Relaxed structures: InAlTeS2

In InAlTeS2, every S atom was replaced by O or Se. Each began in the structure of InAlTeS2, and the atoms and the lattice relaxed within its symmetry.

InAlTeS2 (Cm), relaxed in rVV10:
{"group": "Cm", "cell": {"a": 20.563, "b": 3.971, "c": 6.538, "beta": 94.69}, "sites": [["Al", "2a", 0.0962, 0.5, 0.4308], ["Al", "2a", 0.3811, 0, 0.9686], ["In", "2a", 0.1784, 0, 0.94], ["In", "2a", 0.3426, 0.5, 0.5049], ["S", "2a", 0.0517, 0, 0.3108], ["S", "2a", 0.1082, 0.5, 0.7813], ["S", "2a", 0.2861, 0, 0.7578], ["S", "2a", 0.3922, 0, 0.3116], ["Te", "2a", 0.2138, 0.5, 0.2649], ["Te", "2a", 0.4498, 0.5, 0.8264]]}

InAlTeSe2 (Cm), relaxed in rVV10:
{"group": "Cm", "cell": {"a": 21.053, "b": 4.111, "c": 6.679, "beta": 90.05}, "sites": [["Al", "2a", 0.1089, 0.5, 0.4355], ["Al", "2a", 0.38, 0, 0.954], ["In", "2a", 0.1634, 0, 0.983], ["In", "2a", 0.3406, 0.5, 0.511], ["Se", "2a", 0.0601, 0, 0.2914], ["Se", "2a", 0.0995, 0.5, 0.7958], ["Se", "2a", 0.281, 0, 0.7573], ["Se", "2a", 0.3984, 0, 0.3074], ["Te", "2a", 0.2221, 0.5, 0.2538], ["Te", "2a", 0.446, 0.5, 0.8077]]}

InAlTeSe2 (Cm), relaxed in r2SCAN+D3(BJ):
{"group": "Cm", "cell": {"a": 21.025, "b": 4.028, "c": 6.558, "beta": 90.2}, "sites": [["Al", "2a", 0.1116, 0.5, 0.5651], ["Al", "2a", 0.3778, 0, 0.0477], ["In", "2a", 0.1642, 0, 0.0133], ["In", "2a", 0.3387, 0.5, 0.4862], ["Se", "2a", 0.0636, 0, 0.7086], ["Se", "2a", 0.1036, 0.5, 0.2039], ["Se", "2a", 0.28, 0, 0.243], ["Se", "2a", 0.3942, 0, 0.6928], ["Te", "2a", 0.2231, 0.5, 0.7477], ["Te", "2a", 0.4431, 0.5, 0.1945]]}

InAlTeSe2 (Cm), held on the lattice of InAlTeS2, relaxed in rVV10:
{"group": "Cm", "cell": {"a": 20.563, "b": 3.971, "c": 6.538, "beta": 94.69}, "sites": [["Al", "2a", 0.1075, 0.5, 0.4188], ["Al", "2a", 0.3811, 0, 0.9721], ["In", "2a", 0.1643, 0, 0.9655], ["In", "2a", 0.3428, 0.5, 0.519], ["Se", "2a", 0.0566, 0, 0.2647], ["Se", "2a", 0.0938, 0.5, 0.7765], ["Se", "2a", 0.2787, 0, 0.7591], ["Se", "2a", 0.4043, 0, 0.3314], ["Te", "2a", 0.2218, 0.5, 0.2573], ["Te", "2a", 0.4493, 0.5, 0.8326]]}

InAlTeSe2 (Cm), held on the lattice of InAlTeS2, relaxed in r2SCAN+D3(BJ):
{"group": "Cm", "cell": {"a": 20.506, "b": 3.916, "c": 6.337, "beta": 90.32}, "sites": [["Al", "2a", 0.1079, 0.5, 0.4294], ["Al", "2a", 0.3807, 0, 0.9531], ["In", "2a", 0.1628, 0, 0.9836], ["In", "2a", 0.3408, 0.5, 0.5156], ["Se", "2a", 0.0574, 0, 0.2825], ["Se", "2a", 0.0982, 0.5, 0.7965], ["Se", "2a", 0.2796, 0, 0.7593], ["Se", "2a", 0.4003, 0, 0.3134], ["Te", "2a", 0.2231, 0.5, 0.2572], ["Te", "2a", 0.4491, 0.5, 0.8064]]}
